Computed properties of TiVSi2 (P4/mmm)

TiVSi2 was modelled from TiVC2 (P4/mmm; itself made from HfZrC2 by substitution) by replacing C by Si.

Method
We optimised the atoms and lattice with plane-wave PBEsol in our DFT code, keeping the symmetry. For comparison we relaxed it with the machine-learned potential MACE-MPA-0.

Computing times, on virtual CPUs of a shared Intel Xeon (Granite Rapids) server
Method | k-points | Work | Runs | Total CPU time
PBEsol (our DFT code) | 11×11×8 or 13×13×9 | 5 cells of 4 atoms, relaxed, some with phonons, elastic constants, plasma energy and resistivity | 120 | 6.7 h
r2SCAN (our DFT code) | 11×11×8 or 13×13×9 | 5 cells of 4 atoms, relaxed, some with resistivity | 25 | 60 h
MACE-MPA-0 | n/a | 5 cells of 4 atoms, relaxed, some with phonons and elastic constants | 94 | 0.7 min
This crystal was computed as one of a series. A total includes any relaxation, mostly from another method's geometry, and further runs for band edges, spin states, other properties or references, whose cells and meshes can differ.

A machine-learned potential finds that this structure, once disturbed, distorts and gains at least 367 meV per atom. The plasma energy is the unscreened one, from the bands' slopes on the Fermi surface, which was sampled on a fine grid of its own, and not on the k-mesh. It is not the plasmon's energy, which is shifted by transitions between bands. Among metals that have been measured, Drude fits to optical data mostly come within 10% of such values for simple and noble metals. They are up to about 40% lower for transition metals and their compounds, and lower still for strongly correlated ones. The mean over directions is a root mean square. The product ρλ of resistivity and mean free path follows from the Fermi surface alone, which was sampled on a fine grid of its own, and not on the k-mesh. It assumes one mean free path λ for all electrons, and gives neither ρ nor λ by itself. The smaller it is, the less resistivity a thin film's or wire's surfaces add. As a guide to real films it is rough: among metals that have been measured, fits to resistivity against thickness match it for some, and are larger for most, at times tenfold. The mean over directions is a harmonic one.

Structure
The crystal is tetragonal, P4/mmm (No. 123), with a = 3.490 Å, c = 4.927 Å. Its sites are Si 1b (0, 0, 1/2), 1c (1/2, 1/2, 0); Ti 1d (1/2, 1/2, 1/2); V 1a (0, 0, 0).

Properties
Formation energy (eV/atom): PBEsol gives −0.244, MACE-MPA-0 gives −0.234
Volume per atom (Å³): PBEsol gives 15.00, MACE-MPA-0 gives 15.01
Drude plasma energy (mean over directions), in eV: PBEsol gives 3.51
Resistivity times mean free path, ρλ (mean over directions), in 10⁻¹⁶ Ω m²: PBEsol gives 12.24

It has no band gap in PBEsol, and the states at the Fermi level are mainly V d and Ti d.

Stability
At 0 K, PBEsol finds almost no stiffness against one strain, though local-orbital LDA in the program CP2K finds no imaginary vibration at the zone centre.